Relaxed structures: BaSrMn2O5

In BaSrMn2O5, the spins of the Mn atoms were started parallel, alternating in sign from one plane of Mn to the next, or absent. Indices refer to the conventional cell of the ordered crystal (Pmc21). The atoms, the lattice and the sizes of the moments relaxed in each state.

BaSrMn2O5 (Pmc21), spins alternating (010) planes, relaxed in PBE (VASP):
{"group": "Pmc2_1", "cell": {"a": 3.875, "b": 5.668, "c": 11.188}, "sites": [["Ba", "2a", 0, 0.0148, 0.8684], ["Mn", "2b", 0.5, 0.0186, 0.1275], ["Mn", "2b", 0.5, 0.4891, 0.8729], ["O", "2a", 0, 0.0204, 0.6084], ["O", "2a", 0, 0.473, 0.397], ["O", "2b", 0.5, 0.2542, 0.7269], ["O", "2b", 0.5, 0.2602, 0.2632], ["O", "2b", 0.5, 0.2641, 0.0049], ["Sr", "2a", 0, 0.4891, 0.1308]]}

BaSrMn2O5 (Pmc21), no spin, relaxed in PBE (VASP):
{"group": "Pmc2_1", "cell": {"a": 3.853, "b": 5.574, "c": 10.933}, "sites": [["Ba", "2a", 0, 0.0039, 0.1259], ["Mn", "2b", 0.5, 0.0409, 0.8664], ["Mn", "2b", 0.5, 0.4716, 0.134], ["O", "2a", 0, 0.0009, 0.8801], ["O", "2a", 0, 0.4978, 0.6174], ["O", "2b", 0.5, 0.2522, 0.2726], ["O", "2b", 0.5, 0.2595, 0.7364], ["O", "2b", 0.5, 0.2688, 0.9954], ["Sr", "2a", 0, 0.4973, 0.3717]]}
